Relaxed structures: SiC

One point defect at a time was put into strained SiC: C vacancy; Si-on-C antisite; Li interstitial. The perfect cell has 36 atoms. Its lattice was held, and the atoms relaxed.

SiC (P63mc), under +1.5% of biaxial strain in the (0001) plane, relaxed in PBE (GPAW):
{"group": "P6_3mc", "cell": {"a": 3.136, "c": 5.07}, "sites": [["C", "2b", "1/3", "2/3", 0.1239], ["Si", "2b", "1/3", "2/3", 0.5011]]}

A neutral C vacancy in SiC (P63mc), under +1.5% of biaxial strain in the (0001) plane, 36-atom cell, relaxed in PBE (GPAW):
{"group": "R3m", "cell": {"a": 9.408, "c": 15.211}, "sites": [["C", "3a", 0, 0, 0.1528], ["C", "3a", 0, 0, 0.4858], ["C", "9b", 0.1107, 0.5553, 0.652], ["C", "9b", 0.1108, 0.2217, 0.6526], ["C", "9b", 0.1111, 0.5555, 0.9859], ["C", "18c", 0.0001, 0.3338, 0.1526], ["Si", "3a", 0, 0, 0.2784], ["Si", "3a", 0, 0, 0.6116], ["Si", "3a", 0, 0, 0.9418], ["Si", "9b", 0.1104, 0.2209, 0.1109], ["Si", "9b", 0.1108, 0.5554, 0.4457], ["Si", "9b", 0.1111, 0.5555, 0.1114], ["Si", "18c", 0.0001, 0.3336, 0.9449]]}

A neutral Si-on-C antisite in SiC (P63mc), under +1.5% of biaxial strain in the (0001) plane, 36-atom cell, relaxed in PBE (GPAW):
{"group": "R3m", "cell": {"a": 9.408, "c": 15.211}, "sites": [["C", "3a", 0, 0, 0.153], ["C", "3a", 0, 0, 0.4857], ["C", "9b", 0.1058, 0.5529, 0.3142], ["C", "9b", 0.1067, 0.5534, 0.6568], ["C", "9b", 0.1104, 0.5552, 0.9859], ["C", "18c", 0.0005, 0.3377, 0.8192], ["Si", "3a", 0, 0, 0.2791], ["Si", "3a", 0, 0, 0.6117], ["Si", "3a", 0, 0, 0.8191], ["Si", "3a", 0, 0, 0.9621], ["Si", "9b", 0.0835, 0.5418, 0.438], ["Si", "9b", 0.1082, 0.5541, 0.7807], ["Si", "9b", 0.1108, 0.5554, 0.1115], ["Si", "18c", 0, 0.3356, 0.6105]]}

A neutral Li interstitial in SiC (P63mc), under +1.5% of biaxial strain in the (0001) plane, 36-atom cell, relaxed in PBE (GPAW):
{"group": "R3m", "cell": {"a": 9.408, "c": 15.211}, "sites": [["C", "9b", 0.1102, 0.5551, 0.7083], ["C", "9b", 0.1104, 0.2209, 0.7085], ["C", "9b", 0.1111, 0.5555, 0.0412], ["C", "9b", 0.2176, 0.1088, 0.5428], ["C", "9b", 0.2212, 0.1106, 0.2077], ["C", "9b", 0.2219, 0.4438, 0.5406], ["Li", "3a", 0, 0, 0.0938], ["Si", "9b", 0.1002, 0.5501, 0.8376], ["Si", "9b", 0.1106, 0.5553, 0.5004], ["Si", "9b", 0.111, 0.222, 0.4999], ["Si", "9b", 0.2189, 0.4377, 0.6646], ["Si", "9b", 0.2214, 0.1107, 0.6682], ["Si", "9b", 0.2216, 0.1108, 0.3337]]}
